Relaxed structures: C4H7BrClNS2

Hydrostatic pressure was applied to C4H7BrClNS2. The atoms and the lattice relaxed at each pressure.

C4H7BrClNS2 (Cc), relaxed in HSE06+D3 (VASP):
{"group": "Cc", "cell": {"a": 15.044, "b": 5.603, "c": 12.185, "beta": 124.19}, "sites": [["Br", "4a", 0.0733, 0.0636, 0.9161], ["C", "4a", 0.3122, 0.3661, 0.867], ["C", "4a", 0.3416, 0.1046, 0.7297], ["C", "4a", 0.4401, 0.0646, 0.9771], ["C", "4a", 0.4715, 0.2396, 0.0877], ["Cl", "4a", 0.1616, 0.2472, 0.3143], ["H", "4a", 0.0082, 0.4855, 0.4731], ["H", "4a", 0.0368, 0.1447, 0.6064], ["H", "4a", 0.2592, 0.1409, 0.6467], ["H", "4a", 0.3543, 0.0877, 0.2363], ["H", "4a", 0.399, 0.1918, 0.7147], ["H", "4a", 0.4038, 0.0986, 0.4845], ["H", "4a", 0.4925, 0.157, 0.18], ["N", "4a", 0.3604, 0.1858, 0.8537], ["S", "4a", 0.2182, 0.4706, 0.2325], ["S", "4a", 0.3549, 0.4277, 0.0272]]}

C4H7BrClNS2 (Cc), relaxed in rVV10 (our DFT code):
{"group": "Cc", "cell": {"a": 14.774, "b": 5.625, "c": 12.059, "beta": 124.87}, "sites": [["Br", "4a", 0.0715, 0.0668, 0.92], ["C", "4a", 0.3115, 0.3723, 0.8644], ["C", "4a", 0.3435, 0.1124, 0.7247], ["C", "4a", 0.4389, 0.056, 0.9767], ["C", "4a", 0.4728, 0.224, 0.0933], ["Cl", "4a", 0.1558, 0.2167, 0.3202], ["H", "4a", 0.0096, 0.4969, 0.4749], ["H", "4a", 0.0431, 0.1645, 0.619], ["H", "4a", 0.2615, 0.1652, 0.6378], ["H", "4a", 0.3494, 0.0819, 0.2256], ["H", "4a", 0.3979, 0.1059, 0.4788], ["H", "4a", 0.4081, 0.1928, 0.718], ["H", "4a", 0.4906, 0.1345, 0.1841], ["N", "4a", 0.3597, 0.1871, 0.8509], ["S", "4a", 0.22, 0.4501, 0.2285], ["S", "4a", 0.354, 0.4254, 0.0302]]}

C4H7BrClNS2 (Cc), relaxed in r2SCAN+D3(BJ) (our DFT code):
{"group": "Cc", "cell": {"a": 14.754, "b": 5.626, "c": 12.03, "beta": 124.71}, "sites": [["Br", "4a", 0.0693, 0.06, 0.9152], ["C", "4a", 0.3122, 0.3693, 0.8668], ["C", "4a", 0.3421, 0.1123, 0.7257], ["C", "4a", 0.4396, 0.0576, 0.9762], ["C", "4a", 0.4732, 0.224, 0.0925], ["Cl", "4a", 0.1579, 0.2299, 0.3184], ["H", "4a", 0.0095, 0.4916, 0.4729], ["H", "4a", 0.0425, 0.1642, 0.6174], ["H", "4a", 0.2596, 0.1607, 0.6402], ["H", "4a", 0.35, 0.0803, 0.228], ["H", "4a", 0.4002, 0.1051, 0.4789], ["H", "4a", 0.4046, 0.1949, 0.7168], ["H", "4a", 0.4914, 0.1346, 0.183], ["N", "4a", 0.3597, 0.1866, 0.8519], ["S", "4a", 0.2202, 0.4563, 0.2318], ["S", "4a", 0.3555, 0.4218, 0.0315]]}

C4H7BrClNS2 (Cc), at 0.5 GPa, relaxed in HSE06+D3 (VASP):
{"group": "Cc", "cell": {"a": 14.759, "b": 5.57, "c": 11.997, "beta": 124.05}, "sites": [["Br", "4a", 0.073, 0.0693, 0.9188], ["C", "4a", 0.3111, 0.367, 0.866], ["C", "4a", 0.3423, 0.1036, 0.7278], ["C", "4a", 0.4401, 0.0623, 0.978], ["C", "4a", 0.4718, 0.2383, 0.09], ["Cl", "4a", 0.1597, 0.2425, 0.3127], ["H", "4a", 0.0097, 0.4891, 0.4744], ["H", "4a", 0.0385, 0.146, 0.6093], ["H", "4a", 0.2592, 0.1426, 0.6428], ["H", "4a", 0.354, 0.0901, 0.2338], ["H", "4a", 0.4022, 0.1896, 0.7145], ["H", "4a", 0.4028, 0.1015, 0.4852], ["H", "4a", 0.4925, 0.1558, 0.1834], ["N", "4a", 0.3599, 0.1846, 0.8528], ["S", "4a", 0.2174, 0.4668, 0.2295], ["S", "4a", 0.3534, 0.4288, 0.028]]}

C4H7BrClNS2 (Cc), at 0.5 GPa, relaxed in rVV10 (our DFT code):
{"group": "Cc", "cell": {"a": 14.618, "b": 5.607, "c": 11.891, "beta": 125.1}, "sites": [["Br", "4a", 0.0701, 0.0676, 0.9217], ["C", "4a", 0.3111, 0.3725, 0.8641], ["C", "4a", 0.3432, 0.1132, 0.722], ["C", "4a", 0.4385, 0.0525, 0.9773], ["C", "4a", 0.474, 0.2204, 0.0962], ["Cl", "4a", 0.1551, 0.2151, 0.3197], ["H", "4a", 0.0097, 0.4978, 0.9753], ["H", "4a", 0.0453, 0.1686, 0.6224], ["H", "4a", 0.2614, 0.1717, 0.6332], ["H", "4a", 0.3467, 0.0819, 0.2206], ["H", "4a", 0.3964, 0.109, 0.479], ["H", "4a", 0.4106, 0.1911, 0.7184], ["H", "4a", 0.4921, 0.1306, 0.1883], ["N", "4a", 0.3588, 0.1855, 0.8498], ["S", "4a", 0.2201, 0.4459, 0.2265], ["S", "4a", 0.3544, 0.4244, 0.0326]]}

C4H7BrClNS2 (Cc), at 0.5 GPa, relaxed in r2SCAN+D3(BJ) (our DFT code):
{"group": "Cc", "cell": {"a": 14.561, "b": 5.601, "c": 11.846, "beta": 124.84}, "sites": [["Br", "4a", 0.0685, 0.0623, 0.9179], ["C", "4a", 0.3114, 0.3699, 0.866], ["C", "4a", 0.3425, 0.1128, 0.7233], ["C", "4a", 0.4392, 0.0549, 0.9769], ["C", "4a", 0.4738, 0.2219, 0.0953], ["Cl", "4a", 0.1569, 0.227, 0.3172], ["H", "4a", 0.0099, 0.496, 0.4738], ["H", "4a", 0.0442, 0.1662, 0.6205], ["H", "4a", 0.2605, 0.1679, 0.6353], ["H", "4a", 0.3474, 0.0809, 0.2232], ["H", "4a", 0.3987, 0.1077, 0.4793], ["H", "4a", 0.4086, 0.1917, 0.7181], ["H", "4a", 0.4924, 0.1324, 0.1872], ["N", "4a", 0.3588, 0.1854, 0.8507], ["S", "4a", 0.2199, 0.4519, 0.229], ["S", "4a", 0.3549, 0.4216, 0.0332]]}

C4H7BrClNS2 (Cc), at 1 GPa, relaxed in HSE06+D3 (VASP):
{"group": "Cc", "cell": {"a": 14.573, "b": 5.547, "c": 11.835, "beta": 124.12}, "sites": [["Br", "4a", 0.0722, 0.0705, 0.9204], ["C", "4a", 0.3107, 0.3673, 0.8653], ["C", "4a", 0.3425, 0.103, 0.7257], ["C", "4a", 0.4399, 0.059, 0.9788], ["C", "4a", 0.4724, 0.2353, 0.0924], ["Cl", "4a", 0.1587, 0.2398, 0.3117], ["H", "4a", 0.0103, 0.4943, 0.4754], ["H", "4a", 0.0404, 0.1494, 0.6124], ["H", "4a", 0.259, 0.1461, 0.6388], ["H", "4a", 0.3523, 0.092, 0.2304], ["H", "4a", 0.4014, 0.1048, 0.4855], ["H", "4a", 0.4047, 0.187, 0.7144], ["H", "4a", 0.4931, 0.1525, 0.187], ["N", "4a", 0.3594, 0.1829, 0.852], ["S", "4a", 0.2173, 0.4634, 0.2271], ["S", "4a", 0.3532, 0.4284, 0.0295]]}

C4H7BrClNS2 (Cc), at 1 GPa, relaxed in rVV10 (our DFT code):
{"group": "Cc", "cell": {"a": 14.468, "b": 5.595, "c": 11.759, "beta": 125.23}, "sites": [["Br", "4a", 0.0688, 0.0681, 0.9227], ["C", "4a", 0.3108, 0.3726, 0.8638], ["C", "4a", 0.3429, 0.1132, 0.7201], ["C", "4a", 0.4383, 0.0501, 0.9779], ["C", "4a", 0.4751, 0.2184, 0.0984], ["Cl", "4a", 0.1543, 0.214, 0.319], ["H", "4a", 0.0099, 0.4938, 0.9757], ["H", "4a", 0.0474, 0.1712, 0.6245], ["H", "4a", 0.2609, 0.1749, 0.6298], ["H", "4a", 0.3449, 0.0823, 0.2172], ["H", "4a", 0.3953, 0.1109, 0.4796], ["H", "4a", 0.4121, 0.1896, 0.7183], ["H", "4a", 0.4937, 0.1288, 0.1918], ["N", "4a", 0.358, 0.184, 0.849], ["S", "4a", 0.2203, 0.4431, 0.2248], ["S", "4a", 0.3549, 0.4243, 0.0345]]}

C4H7BrClNS2 (Cc), at 1 GPa, relaxed in r2SCAN+D3(BJ) (our DFT code):
{"group": "Cc", "cell": {"a": 14.433, "b": 5.588, "c": 11.699, "beta": 125.24}, "sites": [["Br", "4a", 0.0671, 0.0632, 0.9196], ["C", "4a", 0.3114, 0.3712, 0.866], ["C", "4a", 0.3413, 0.1151, 0.7201], ["C", "4a", 0.439, 0.0519, 0.9773], ["C", "4a", 0.4756, 0.2178, 0.0984], ["Cl", "4a", 0.1565, 0.2245, 0.3175], ["H", "4a", 0.01, 0.4997, 0.9737], ["H", "4a", 0.0474, 0.1718, 0.6247], ["H", "4a", 0.2594, 0.1765, 0.6306], ["H", "4a", 0.3433, 0.0792, 0.2171], ["H", "4a", 0.3976, 0.1105, 0.4791], ["H", "4a", 0.4099, 0.1908, 0.7178], ["H", "4a", 0.4944, 0.1274, 0.1914], ["N", "4a", 0.3577, 0.1849, 0.8496], ["S", "4a", 0.2203, 0.4462, 0.2278], ["S", "4a", 0.3566, 0.4212, 0.0363]]}

C4H7BrClNS2 (Cc), at 2 GPa, relaxed in HSE06+D3 (VASP):
{"group": "Cc", "cell": {"a": 14.345, "b": 5.508, "c": 11.602, "beta": 124.7}, "sites": [["Br", "4a", 0.0702, 0.0705, 0.9229], ["C", "4a", 0.3101, 0.3685, 0.8647], ["C", "4a", 0.3422, 0.1061, 0.7214], ["C", "4a", 0.4393, 0.0527, 0.9796], ["C", "4a", 0.4742, 0.228, 0.0972], ["Cl", "4a", 0.1575, 0.2348, 0.311], ["H", "4a", 0.0105, 0.4963, 0.9764], ["H", "4a", 0.0443, 0.1577, 0.6187], ["H", "4a", 0.2586, 0.1581, 0.6312], ["H", "4a", 0.3483, 0.0907, 0.2223], ["H", "4a", 0.3986, 0.1109, 0.4849], ["H", "4a", 0.4088, 0.187, 0.7154], ["H", "4a", 0.4953, 0.1434, 0.1936], ["N", "4a", 0.3582, 0.1812, 0.8503], ["S", "4a", 0.2177, 0.4545, 0.2241], ["S", "4a", 0.3539, 0.426, 0.0333]]}

C4H7BrClNS2 (Cc), at 2 GPa, relaxed in rVV10 (our DFT code):
{"group": "Cc", "cell": {"a": 14.263, "b": 5.57, "c": 11.557, "beta": 125.64}, "sites": [["Br", "4a", 0.0668, 0.068, 0.9244], ["C", "4a", 0.31, 0.3727, 0.8635], ["C", "4a", 0.3422, 0.1149, 0.7165], ["C", "4a", 0.4379, 0.0455, 0.9785], ["C", "4a", 0.477, 0.2134, 0.1022], ["Cl", "4a", 0.1534, 0.2121, 0.3185], ["H", "4a", 0.0102, 0.4882, 0.9758], ["H", "4a", 0.0508, 0.1767, 0.629], ["H", "4a", 0.2604, 0.184, 0.6241], ["H", "4a", 0.3409, 0.0813, 0.2099], ["H", "4a", 0.394, 0.1158, 0.4799], ["H", "4a", 0.4149, 0.1882, 0.7191], ["H", "4a", 0.4965, 0.1232, 0.1975], ["N", "4a", 0.3563, 0.1816, 0.8475], ["S", "4a", 0.2206, 0.4375, 0.2228], ["S", "4a", 0.3558, 0.4223, 0.038]]}

C4H7BrClNS2 (Cc), at 2 GPa, relaxed in r2SCAN+D3(BJ) (our DFT code):
{"group": "Cc", "cell": {"a": 14.21, "b": 5.558, "c": 11.483, "beta": 125.62}, "sites": [["Br", "4a", 0.0653, 0.0638, 0.9219], ["C", "4a", 0.3106, 0.3717, 0.8654], ["C", "4a", 0.3408, 0.1162, 0.7165], ["C", "4a", 0.4385, 0.0475, 0.9781], ["C", "4a", 0.4774, 0.2136, 0.1024], ["Cl", "4a", 0.1553, 0.2215, 0.3166], ["H", "4a", 0.0102, 0.4934, 0.9742], ["H", "4a", 0.0508, 0.1767, 0.6292], ["H", "4a", 0.2591, 0.1846, 0.6245], ["H", "4a", 0.3397, 0.0789, 0.2101], ["H", "4a", 0.3959, 0.115, 0.4797], ["H", "4a", 0.4131, 0.189, 0.7186], ["H", "4a", 0.4969, 0.1229, 0.1974], ["N", "4a", 0.356, 0.1825, 0.8479], ["S", "4a", 0.2206, 0.4401, 0.225], ["S", "4a", 0.3573, 0.4203, 0.0396]]}
